Relaxed structures: Li2SiO3

In Li2SiO3, every Li atom was replaced by Cu or Ag. Each began in the structure of Li2SiO3, and the atoms and the lattice relaxed within its symmetry.

Li2SiO3 (Cmc21), relaxed in PBEsol (VASP):
{"group": "Cmc2_1", "cell": {"a": 9.391, "b": 5.383, "c": 4.666}, "sites": [["Li", "8b", 0.1737, 0.3432, 0.4958], ["O", "4a", 0, 0.1169, 0.6417], ["O", "8b", 0.1458, 0.3104, 0.0817], ["Si", "4a", 0, 0.1724, 0.9985]]}

Cu2SiO3 (Cmc21), relaxed in PBEsol (VASP):
{"group": "Cmc2_1", "cell": {"a": 10.865, "b": 5.184, "c": 5.021}, "sites": [["Cu", "8b", 0.238, 0.3977, 0.5353], ["O", "4a", 0, 0.0915, 0.6597], ["O", "8b", 0.1259, 0.329, 0.0444], ["Si", "4a", 0, 0.1717, 0.9761]]}

Ag2SiO3 (Cmcm), relaxed in PBEsol (VASP):
{"group": "Cmcm", "cell": {"a": 9.149, "b": 6.787, "c": 5.491}, "sites": [["Ag", "8e", 0.1576, 0.5, 0], ["O", "4a", 0, 0, 0], ["O", "8g", 0.1526, 0.2593, 0.75], ["Si", "4c", 0, 0.132, 0.75]]}
